Computed properties of Li2CdSiTe3Se (Cm)

This crystal was derived from Cu2CdSiSe4 (I-42m) by replacing Cu by Li, then replacing 75% of the Se by Te in an ordered pattern.

The DFT code relaxed the cell in HSE06, with the DFT code's soft PAW datasets, plane waves to 420 eV, Gaussian smearing of 0.02 eV, and energies, forces and stresses corrected to twice the k-points along each axis by r2SCAN's change. A copy was also relaxed with r2SCAN and the machine-learned potential PET-OMAD-S.

Computing times, on virtual CPUs of a shared AMD EPYC server
Method | k-points | One run
HSE06 | 4×4×4 | 1.8 min on 2 CPUs
r2SCAN | 6×6×6 | 2.8 min on 1 CPU
PET-OMAD-S | n/a | under 1 s on 1 CPU
One run is the wall time to compute the 8-atom cell from scratch, at fixed geometry with those k-points, plus any analysis of its bands, orbitals and charges, which differs between methods. Semilocal runs correct the energies, forces and stresses of HSE06 for a coarse k-mesh, and a single run's time leaves them out.

Spin-orbit coupling is left out of the properties listed below, though the crystal holds Te.

The crystal is monoclinic (Cm). Its primitive cell in fractional coordinates:
a, b, c = 7.55, 7.55, 7.433 Å; α, β, γ = 131.96°, 131.96°, 70.47°
Si 0.4949 0.4949 0.9792
Li 0.2691 0.7289 0.5138
Li 0.7289 0.2691 0.5138
Te 0.1554 0.6061 0.0045
Te 0.6061 0.1554 0.0045
Te 0.8504 0.8504 0.4353
Se 0.3903 0.3903 0.5456
Cd 0.0049 0.0049 0.0034

Li has 1 Se at 2.53 and 3 Te at 2.72 to 2.74 Å; Cd has 1 Se at 2.73 and 3 Te at 2.84 to 2.88 Å; Si has 1 Se at 2.29 and 3 Te at 2.51 to 2.53 Å.

At 0 K, PBEsol in a DFT program finds no imaginary vibration at the zone centre. Its HSE06 energy of mixing from Li2CdSiSe4 and Li2CdSiTe4 in the I-42m structure is +6 meV/atom.

Property | HSE06 | r2SCAN | PET-OMAD-S
Band gap (eV) | 2.02 | 1.55 | n/a
Formation energy (eV/atom) | −0.710 | −0.709 | −0.556
Volume per atom (Å³) | 28.67 | 28.77 | 27.94
Bulk modulus (GPa) | 31 | 31 | 31
Shear modulus (GPa) | 14 | 14 | 12
Debye temperature from elasticity (K) | 192 | 190 | 176

In HSE06 the gap is direct.